Y2InN (P63/mmc)

The starting structure is a calculated one from the Alexandria database (agm002224420).

We optimised the atoms and lattice with plane-wave r2SCAN in our DFT code, keeping the symmetry. For comparison we relaxed it with PBEsol (our DFT code).

Computing times, on virtual CPUs of a shared Intel Xeon server
Method | k-points | One run
r2SCAN (our DFT code) | 13×13×3 | 73 s on 1 CPU
PBEsol (our DFT code) | 13×13×3 | 51 s on 1 CPU
LAK (VASP) | 13×13×3 | not given
HSE06 (our DFT code) | 11×11×3 | 61 s on 8 CPUs
HSE03 (our DFT code) | 11×11×3 | 48 s on 8 CPUs
One run is the wall time to compute the 8-atom cell from scratch, at fixed geometry with those k-points, plus any analysis of its bands, orbitals and charges, which differs between methods.

The resistivity is only the part that phonons cause in a perfect, ordered crystal, by the Boltzmann equation with harmonic phonons and no thermal expansion. In tests, half of 74 compounds measured 1.1 to 2 times r2SCAN's value, or 1.2 to 2.1 times PBEsol's, in part from their defects. A quarter measured more, carbides often several times as much, and a few about a third less than was computed. The mean over directions is the inverse of the mean conductivity, and is near a polycrystal's value.

The crystal is hexagonal (P63/mmc). Its primitive cell in JSON:
{"lattice_angstrom": [[3.5342, 0.0, 0.0], [-1.7671, 3.0607, 0.0], [0.0, 0.0, 15.7026]], "species": ["N", "N", "Y", "Y", "Y", "Y", "In", "In"], "fractional": [[0.0, 0.0, 0.0], [0.0, 0.0, 0.5], [0.3333, 0.6667, 0.5847], [0.6667, 0.3333, 0.4153], [0.6667, 0.3333, 0.0847], [0.3333, 0.6667, 0.9153], [0.3333, 0.6667, 0.25], [0.6667, 0.3333, 0.75]]}

At 0 K, r2SCAN finds no imaginary vibration in a supercell of 256 atoms.

Method | Formation energy (eV/atom) | Volume per atom (Å³) | Resistivity from phonons at 300 K (mean over directions), in μΩ cm | Bulk modulus (GPa)
r2SCAN | −1.215 | 21.23 | 50.8 | n/a
PBEsol | −1.143 | 20.61 | 39.2 | 90

It has no band gap in r2SCAN, and the states at the Fermi level are mainly Y d. It has none in HSE06 or HSE03 either.